Relaxed structures: LiScS2

Films of LiScS2 with (11-20) faces were cut to different thicknesses. Each has the bulk's composition, and bare surfaces. The in-plane lattice was held at the bulk's, and all atoms relaxed.

LiScS2 (P-6m2), relaxed in PBEsol (VASP):
{"group": "P-6m2", "cell": {"a": 4.347, "c": 4.994}, "sites": [["Li", "1e", "2/3", "1/3", 0], ["S", "1c", "1/3", "2/3", 0], ["S", "1f", "2/3", "1/3", 0.5], ["Sc", "1d", "1/3", "2/3", 0.5]]}

The (11-20) surface of LiScS2 (P-6m2), 4.3 Å film, relaxed in PBEsol (VASP):
8
Lattice="4.9939 0 0 0 7.5291 0 0 0 15.1747" pbc="T T F"
S 2.809 1.315 6.098
Sc 0.312 1.087 6.519
S 0.312 6.189 6.649
Li 2.809 6.468 7
Li 2.809 2.703 8.175
S 0.312 2.424 8.526
Sc 0.312 4.852 8.656
S 2.809 5.079 9.076

The (11-20) surface of LiScS2 (P-6m2), 8.7 Å film, relaxed in PBEsol (VASP):
16
Lattice="4.9939 0 0 0 7.5291 0 0 0 19.524" pbc="T T F"
S 2.809 1.374 6.045
Sc 0.312 1.144 6.423
S 0.312 6.348 6.891
Li 2.809 6.593 7.17
Li 2.809 2.442 8.397
S 0.312 2.429 8.481
Sc 0.312 4.927 8.865
S 2.809 4.859 8.993
S 2.809 1.095 10.531
Sc 0.312 1.162 10.659
S 0.312 6.194 11.043
Li 2.809 6.207 11.127
Li 2.809 2.828 12.354
S 0.312 2.584 12.633
Sc 0.312 4.908 13.101
S 2.809 5.139 13.479

The (11-20) surface of LiScS2 (P-6m2), 13.0 Å film, relaxed in PBEsol (VASP):
24
Lattice="4.9939 0 0 0 7.5291 0 0 0 23.8734" pbc="T T F"
S 2.809 1.499 6.116
Sc 0.312 1.24 6.484
S 0.312 6.418 6.78
Li 2.809 6.643 7.013
Li 2.809 2.47 8.508
S 0.312 2.45 8.602
S 2.809 4.932 8.823
Sc 0.312 4.99 8.766
Sc 0.312 1.12 10.744
S 2.809 1.111 10.663
Li 2.809 6.145 11.008
S 0.312 6.157 10.998
S 0.312 2.392 12.876
Li 2.809 2.38 12.865
Sc 0.312 4.884 13.13
S 2.809 4.876 13.21
Sc 0.312 1.226 15.107
S 2.809 1.168 15.05
S 0.312 6.215 15.271
Li 2.809 6.234 15.365
Li 2.809 2.879 16.86
S 0.312 2.653 17.093
Sc 0.312 5.005 17.389
S 2.809 5.263 17.758

The (11-20) surface of LiScS2 (P-6m2), 17.4 Å film, relaxed in PBEsol (VASP):
32
Lattice="4.9939 0 0 0 7.5291 0 0 0 28.2228" pbc="T T F"
S 2.809 1.525 6.144
Sc 0.312 1.26 6.507
S 0.312 6.425 6.721
Li 2.809 6.646 6.954
Li 2.809 2.497 8.535
S 0.312 2.475 8.628
Sc 0.312 5.027 8.731
S 2.809 4.969 8.786
S 2.809 1.185 10.722
Sc 0.312 1.174 10.788
S 0.312 6.21 10.952
Li 2.809 6.207 10.952
Li 2.809 2.404 12.944
S 0.312 2.406 12.959
Sc 0.312 4.915 13.084
S 2.809 4.908 13.106
S 2.809 1.144 15.116
Sc 0.312 1.151 15.139
S 0.312 6.17 15.264
Li 2.809 6.168 15.278
S 0.312 2.445 17.27
Li 2.809 2.443 17.271
Sc 0.312 4.939 17.435
S 2.809 4.95 17.5
S 2.809 1.204 19.437
Sc 0.312 1.262 19.492
S 0.312 6.24 19.595
Li 2.809 6.261 19.688
Li 2.809 2.881 21.269
S 0.312 2.661 21.501
Sc 0.312 5.024 21.716
S 2.809 5.29 22.079
